Computed properties of ScIrZn2 (I4/mmm)

The starting structure is a calculated one from the Alexandria database (agm003181404).

How was it computed?
The geometry is from r2SCAN (500 eV cutoff) under symmetry constraints. Values from PBEsol follow a separate relaxation.

Computing times, on virtual CPUs of a shared AMD EPYC server
Method | k-points | One run
r2SCAN | 12×12×12 | 39 s on 1 CPU
PBEsol | 12×12×12 | 32 s on 1 CPU
r2SCAN+SOC | 12×12×12 | 77 s on 1 CPU
HSE06 | 10×10×10 | 28 s on 6 CPUs
One run is the wall time to compute the 4-atom cell from scratch, at fixed geometry with those k-points, plus any analysis of its bands, orbitals and charges, which differs between methods.

The plasma energy is the unscreened one, from the bands' slopes on the Fermi surface, which was sampled on a fine grid of its own, and not on the k-mesh. It is not the plasmon's energy, which is shifted by transitions between bands. Among metals that have been measured, Drude fits to optical data mostly come within 10% of such values for simple and noble metals. They are up to about 40% lower for transition metals and their compounds, and lower still for strongly correlated ones. The mean over directions is a root mean square. Spin-orbit coupling can matter with Ir: in tests on metals with 5d elements, it lowered the plasma energy by 5% typically and 17% at most. The product ρλ of resistivity and mean free path follows from the Fermi surface alone, which was sampled on a fine grid of its own, and not on the k-mesh. It assumes one mean free path λ for all electrons, and gives neither ρ nor λ by itself. The smaller it is, the less resistivity a thin film's or wire's surfaces add. As a guide to real films it is rough: among metals that have been measured, fits to resistivity against thickness match it for some, and are larger for most, at times tenfold. The mean over directions is a harmonic one, and can be far from the value in any one direction: here the values in the basal plane and along c differ by a factor of up to 1.6. Spin-orbit coupling can matter with Ir: in tests on W and Pt, it raised ρλ by 10 to 25%.

Where are the atoms?
{"space_group": "I4/mmm (No. 139)", "abc_angstrom": [3.925, 3.925, 7.859], "angles": [90, 90, 90], "sites": [["Sc", "2a", 0, 0, 0], ["Zn", "4d", 0, 0.5, 0.25], ["Ir", "2b", 0, 0, 0.5]]}

What does the calculation predict?
Property | r2SCAN | PBEsol
Formation energy (eV/atom) | −0.599 | −0.543
Volume per atom (Å³) | 15.13 | 14.86
Drude plasma energy (mean over directions), in eV | 5.50 | 5.42
Resistivity times mean free path, ρλ (mean over directions), in 10⁻¹⁶ Ω m² | 12.6 | 12.3

It has no band gap in r2SCAN. It has none in HSE06 either.

What is known of its stability?
At 0 K, PBEsol finds no imaginary vibration in a supercell of 500 atoms.